Relaxed structures: MgZn7SSe7

One point defect at a time was put into MgZn7SSe7: Mg-on-Zn antisite (site 5 of 5); Mg interstitial; Cu interstitial. The perfect cell has 32 atoms. Its lattice was held, and the atoms relaxed.

MgZn7SSe7 (Cm), relaxed in PBEsol:
{"group": "Cm", "cell": {"a": 11.256, "b": 7.964, "c": 9.761, "beta": 125.14}, "sites": [["Mg", "2a", 0.253, 0.5, 0.5025], ["S", "2a", 0.2521, 0, 0.2529], ["Se", "2a", 0.0118, 0, 0.7676], ["Se", "2a", 0.2464, 0.5, 0.2374], ["Se", "2a", 0.4964, 0, 0.7421], ["Se", "4b", 0.1181, 0.2423, 0.497], ["Se", "4b", 0.3778, 0.2506, 0.0027], ["Zn", "2a", 0.0119, 0, 0.0174], ["Zn", "2a", 0.2466, 0, 0.4889], ["Zn", "2a", 0.4962, 0, 0.9919], ["Zn", "4b", 0.1282, 0.2502, 0.7532], ["Zn", "4b", 0.3687, 0.242, 0.2468]]}

A neutral Mg-on-Zn antisite (site 5 of 5) in MgZn7SSe7 (Cm), 32-atom cell, relaxed in PBEsol:
32
Lattice="0 -7.964 0 0.005 3.982 7.9823 -11.2562 0 -0.0071" pbc="T T T"
Se -9.925 -1.976 0.048
Zn -0.022 -3.989 0.078
Zn -5.614 0.013 0.073
Se -7.07 -3.979 1.846
Zn -8.463 -5.973 1.939
Zn -2.83 -1.991 1.948
Se -1.458 0.006 1.856
Zn -2.835 -5.968 1.993
Zn -8.463 -1.985 1.989
Se -1.428 -3.98 2.059
Se -7.037 0.003 2.054
Se -9.842 -5.907 3.936
Mg -5.631 -3.965 3.951
Se -9.79 -2.05 4.026
Se -4.129 -1.934 4
Mg -0.036 -0.01 3.959
Se -4.168 1.932 4.022
Zn -0.042 -3.967 4.069
Zn -5.623 -0.022 4.057
S -1.414 -3.98 5.963
Zn -2.752 -2.051 6.013
Zn -8.377 -1.937 6.007
S -6.97 -0.079 5.955
Mg -8.384 1.907 6.009
Zn -2.759 2.057 6.012
Se -7.008 -3.932 6.08
Se -1.433 0.005 6.087
Zn -0.053 -3.963 7.854
Se -9.866 -1.991 7.938
Zn -5.635 -0.02 7.853
Se -4.206 -1.989 7.974
Se -4.238 1.986 7.953

A neutral Mg interstitial in MgZn7SSe7 (Cm), 32-atom cell, relaxed in PBEsol:
33
Lattice="0 -7.964 0 0.005 3.982 7.9823 -11.2562 0 -0.0071" pbc="T T T"
Zn -5.642 -7.871 0.011
Zn -11.105 -3.898 0.061
Zn -4.244 -4.032 1.794
Se -7.084 -3.902 1.827
Se -1.269 0.062 1.831
Zn -8.422 -5.915 1.949
Zn -2.644 -5.975 1.999
Zn -8.408 -1.874 1.955
Mg -2.822 -1.913 2.008
Se -6.965 0.091 2.049
Se -1.201 -3.963 2.056
Se -9.709 -5.849 4.004
Mg -5.567 -3.835 4.015
Se -9.733 -1.949 3.983
Mg -11.209 0.094 3.993
Se -4.077 1.997 4.02
Zn -11.147 -3.911 4.074
Zn -5.608 0.133 4.098
Se -4.132 -1.746 4.197
S -1.318 -3.87 5.932
S -7.066 0.095 5.901
Se -7.055 -3.884 6.049
Zn -8.359 -1.846 5.962
Zn -8.354 2.031 5.996
Zn -2.657 2.174 5.967
Zn -2.624 -1.923 6.052
Se -1.326 0.128 6.128
Zn -5.696 0.11 7.707
Zn -11.189 -3.887 7.775
Se -4.238 2.126 7.791
Se -4.171 -1.96 7.928
Se -9.771 -1.927 7.92
Se -9.78 2.107 7.943

A neutral Cu interstitial in MgZn7SSe7 (Cm), 32-atom cell, relaxed in PBEsol:
33
Lattice="0 -7.964 0 0.005 3.982 7.9823 -11.2562 0 -0.0071" pbc="T T T"
Se -9.892 -5.978 0.022
Se -9.892 -1.986 0.022
Zn -11.255 -3.982 0.14
Zn -5.893 0 0.097
Cu -3.033 -3.982 0.282
Se -7.082 -3.982 1.883
Se -1.485 0 1.897
Zn -2.866 -5.972 2.004
Zn -8.504 -5.949 2.023
Zn -8.504 -2.015 2.023
Zn -2.866 -1.992 2.004
Se -1.365 -3.982 2.182
Se -7.134 0 2.153
Mg -5.681 -3.982 4.006
Se -4.194 -1.931 4.038
Mg -0.074 0 3.999
Se -4.194 1.931 4.038
Se -9.823 -2.021 4.07
Zn -5.677 0 4.127
Se -9.823 2.021 4.07
Zn -11.216 -3.982 4.234
S -1.425 -3.982 6.038
Zn -2.803 -2.097 6.026
S -7.031 0 6.028
Zn -2.803 2.097 6.026
Se -7.18 -3.982 6.06
Zn -8.418 -1.884 6.055
Zn -8.418 1.884 6.055
Se -1.482 0 6.16
Zn -0.049 -3.982 7.917
Zn -5.63 0 7.893
Se -4.308 -2.116 7.97
Se -4.308 2.116 7.97
